Crystal record: Ta2Nb3C2N3 (Amm2)

The starting structure is that of NbN (P-6m2), with 2/5 of the N replaced by C and 2/5 of the Nb replaced by Ta in one ordered arrangement.

Structure relaxed by r2SCAN in the program VASP. Relaxed separately: PBE (Quantum ESPRESSO) and the machine-learned potential PET-MAD-S 1.6.

Computing times, on virtual CPUs of a shared server
Method | k-points | One run
r2SCAN (VASP) | 12×11×11 | not given
r2SCAN (GPAW) | 12×11×11 | 1.7 h on 8 CPUs
PBE (Quantum ESPRESSO) | 12×11×11 | not given
LAK (VASP) | 12×11×11 | not given
PET-MAD-S 1.6 | n/a | under 1 s on 1 CPU
One run is the wall time to compute the 10-atom cell from scratch, at fixed geometry with those k-points, plus any analysis of its bands, orbitals and charges, which differs between methods.

The density of states is a broadened average over interpolated bands, and can be 20% or more from the value at the Fermi level itself. The formation energy's elemental references include diamond-cubic C.

The crystal is orthorhombic (Amm2). Its primitive cell in POSCAR format:
Ta2Nb3C2N3
1.0
-2.8683 0 0
0 -2.9938 0
0 1.4969 12.926
C N Nb Ta
2 3 3 2
Direct
0 0.4669 0.9339
0 0.667 0.334
0 0.067 0.1341
0 0.2683 0.5366
0 0.8641 0.7282
0.5 0.5329 0.0657
0.5 0.7337 0.4675
0.5 0.9332 0.8664
0.5 0.1341 0.2683
0.5 0.3327 0.6654

At 0 K, PET-MAD-S 1.6 finds no imaginary vibration in a supercell of 40 atoms.

Method | Formation energy (eV/atom) | Volume per atom (Å³) | Bulk modulus (GPa) | Density of states at E_F (states/eV per atom)
r2SCAN | −0.949 | 11.10 | n/a | 0.48
PBE | −0.807 | 11.17 | n/a | 0.50
PET-MAD-S 1.6 | −1.013 | 11.13 | 259 | n/a

It has no band gap in r2SCAN, and the states at the Fermi level are mainly Nb d and Ta d.